Computed properties of Zr2RuN3 (Immm)

Zr2RuN3 was built from Ti2MoN3 (Immm; itself made from TiN by substitution) by replacing Mo by Ru, then replacing Ti by Zr.

Method
The geometry is from r2SCAN (VASP, 520 eV cutoff) under symmetry constraints. Values from PBEsol (VASP) and the machine-learned potential MACE-MPA-0 follow a separate relaxation.

Computing times, on virtual CPUs of a shared Intel Xeon server
Method | k-points | One run
r2SCAN (VASP) | 12×12×12 | 5 min on 2 CPUs
PBEsol (VASP) | 12×12×12 | 3.3 min on 1 CPU
MACE-MPA-0 | n/a | under 1 s on 1 CPU
One run is the wall time to compute the 6-atom cell from scratch, at fixed geometry with those k-points, plus any analysis of its bands, orbitals and charges, which differs between methods.

A machine-learned potential finds that this structure, once disturbed, distorts and gains at least 30 meV per atom. The density of states is a broadened average over interpolated bands, and can be 20% or more from the value at the Fermi level itself.

Structure
The crystal is orthorhombic (Immm). Its primitive cell in POSCAR format:
Zr2RuN3
1.0
-3.2261 0 0
0 4.54 0
1.613 -2.27 -4.6644
N Zr Ru
3 2 1
Direct
0.3329 0.8329 0.6658
0.6671 0.1671 0.3342
0 0.5 0
0.3406 0.3406 0.6812
0.6594 0.6594 0.3188
0 0 0

Properties
Property | Method and value
Formation energy (eV/atom) | r2SCAN gives −1.230, PBEsol gives −1.183, MACE-MPA-0 gives −1.054
Volume per atom (Å³) | r2SCAN gives 11.39, PBEsol gives 11.09, MACE-MPA-0 gives 11.37
Bulk modulus (GPa) | MACE-MPA-0 gives 232
Density of states at E_F (states/eV per atom) | r2SCAN gives 0.23, PBEsol gives 0.25

It has no band gap in r2SCAN, and the states at the Fermi level are mainly Ru d and Zr d. Local-orbital LDA in the program SIESTA disagrees on the formation energy, giving −1.596 eV/atom.

Stability
At 0 K, MACE-MPA-0 finds it unstable, with imaginary vibration at the zone centre (down to 99i cm⁻¹).